Relaxed structures: Ti4In3

In Ti4In3, every Ti atom was replaced by V or Zr. Each began in the structure of Ti4In3, and the atoms and the lattice relaxed within its symmetry.

Ti4In3 (P6/mmm), relaxed in PBEsol (our DFT code):
{"group": "P6/mmm", "cell": {"a": 5.488, "c": 4.975}, "sites": [["In", "3g", 0, 0.5, 0.5], ["Ti", "2c", "1/3", "2/3", 0], ["Ti", "2e", 0, 0, 0.2248]]}

Ti4In3 (P6/mmm), relaxed in optB88-vdW (VASP):
{"group": "P6/mmm", "cell": {"a": 5.562, "c": 5.007}, "sites": [["In", "3g", 0, 0.5, 0.5], ["Ti", "2c", "1/3", "2/3", 0], ["Ti", "2e", 0, 0, 0.2253]]}

Ti4In3 (P6/mmm), relaxed in MS0 (VASP):
{"group": "P6/mmm", "cell": {"a": 5.497, "c": 5.079}, "sites": [["In", "3g", 0, 0.5, 0.5], ["Ti", "2c", "1/3", "2/3", 0], ["Ti", "2e", 0, 0, 0.2314]]}

Ti4In3 (P6/mmm), relaxed in HSE03 (our DFT code):
{"group": "P6/mmm", "cell": {"a": 5.515, "c": 5.036}, "sites": [["In", "3g", 0, 0.5, 0.5], ["Ti", "2c", "1/3", "2/3", 0], ["Ti", "2e", 0, 0, 0.225]]}

Ti4In3 (P6/mmm), relaxed in WC (SIESTA):
{"group": "P6/mmm", "cell": {"a": 5.517, "c": 5.001}, "sites": [["In", "3g", 0, 0.5, 0.5], ["Ti", "2c", "1/3", "2/3", 0], ["Ti", "2e", 0, 0, 0.2247]]}

V4In3 (P6/mmm), not the ground state, unstable to distortion according to a learned potential, relaxed in optB88-vdW (VASP) (doubtful):
{"group": "P6/mmm", "cell": {"a": 5.487, "c": 4.735}, "sites": [["In", "3g", 0, 0.5, 0.5], ["V", "2c", "1/3", "2/3", 0], ["V", "2e", 0, 0, 0.2002]]}

V4In3 (P6/mmm), not the ground state, unstable to distortion according to a learned potential, relaxed in MS0 (VASP) (doubtful):
{"group": "P6/mmm", "cell": {"a": 5.383, "c": 4.766}, "sites": [["In", "3g", 0, 0.5, 0.5], ["V", "2c", "1/3", "2/3", 0], ["V", "2e", 0, 0, 0.218]]}

V4In3 (P6/mmm), not the ground state, unstable to distortion according to a learned potential, relaxed in r2SCAN (VASP) (doubtful):
{"group": "P6/mmm", "cell": {"a": 5.435, "c": 4.753}, "sites": [["In", "3g", 0, 0.5, 0.5], ["V", "2c", "1/3", "2/3", 0], ["V", "2e", 0, 0, 0.2021]]}

V4In3 (P6/mmm), not the ground state, unstable to distortion according to a learned potential, relaxed in HSE03 (our DFT code) (doubtful):
{"group": "P6/mmm", "cell": {"a": 5.444, "c": 4.748}, "sites": [["In", "3g", 0, 0.5, 0.5], ["V", "2c", "1/3", "2/3", 0], ["V", "2e", 0, 0, 0.1846]]}

V4In3 (P6/mmm), not the ground state, unstable to distortion according to a learned potential, relaxed in HSE06 (our DFT code) (doubtful):
{"group": "P6/mmm", "cell": {"a": 5.435, "c": 4.758}, "sites": [["In", "3g", 0, 0.5, 0.5], ["V", "2c", "1/3", "2/3", 0], ["V", "2e", 0, 0, 0.185]]}

Zr4In3 (P6/mmm), relaxed in optB88-vdW (VASP):
{"group": "P6/mmm", "cell": {"a": 5.737, "c": 5.461}, "sites": [["In", "3g", 0, 0.5, 0.5], ["Zr", "2c", "1/3", "2/3", 0], ["Zr", "2e", 0, 0, 0.2352]]}

Zr4In3 (P6/mmm), relaxed in MS0 (VASP):
{"group": "P6/mmm", "cell": {"a": 5.7, "c": 5.458}, "sites": [["In", "3g", 0, 0.5, 0.5], ["Zr", "2c", "1/3", "2/3", 0], ["Zr", "2e", 0, 0, 0.2361]]}

Zr4In3 (P6/mmm), relaxed in r2SCAN (VASP):
{"group": "P6/mmm", "cell": {"a": 5.724, "c": 5.474}, "sites": [["In", "3g", 0, 0.5, 0.5], ["Zr", "2c", "1/3", "2/3", 0], ["Zr", "2e", 0, 0, 0.235]]}

Zr4In3 (P6/mmm), relaxed in HSE03 (our DFT code):
{"group": "P6/mmm", "cell": {"a": 5.713, "c": 5.477}, "sites": [["In", "3g", 0, 0.5, 0.5], ["Zr", "2c", "1/3", "2/3", 0], ["Zr", "2e", 0, 0, 0.2338]]}

Zr4In3 (P6/mmm), relaxed in HSE06 (our DFT code):
{"group": "P6/mmm", "cell": {"a": 5.707, "c": 5.473}, "sites": [["In", "3g", 0, 0.5, 0.5], ["Zr", "2c", "1/3", "2/3", 0], ["Zr", "2e", 0, 0, 0.2335]]}

Zr4In3 (P6/mmm), relaxed in WC (SIESTA):
{"group": "P6/mmm", "cell": {"a": 5.689, "c": 5.431}, "sites": [["In", "3g", 0, 0.5, 0.5], ["Zr", "2c", "1/3", "2/3", 0], ["Zr", "2e", 0, 0, 0.235]]}

V4In3 (P6/mmm), held on the lattice of Ti4In3, spin-polarized, relaxed in PBEsol (our DFT code) (doubtful):
{"group": "P6/mmm", "cell": {"a": 5.488, "c": 4.975}, "sites": [["In", "3g", 0, 0.5, 0.5], ["V", "2c", "1/3", "2/3", 0], ["V", "2e", 0, 0, 0.1824]]}

V4In3 (P6/mmm), held on the lattice of Ti4In3, spin-polarized, relaxed in optB88-vdW (VASP):
{"group": "P6/mmm", "cell": {"a": 5.562, "c": 5.007}, "sites": [["In", "3g", 0, 0.5, 0.5], ["V", "2c", "1/3", "2/3", 0], ["V", "2e", 0, 0, 0.1899]]}

V4In3 (P6/mmm), held on the lattice of Ti4In3, spin-polarized, relaxed in r2SCAN (VASP) (doubtful):
{"group": "P6/mmm", "cell": {"a": 5.524, "c": 5.052}, "sites": [["In", "3g", 0, 0.5, 0.5], ["V", "2c", "1/3", "2/3", 0], ["V", "2e", 0, 0, 0.1909]]}
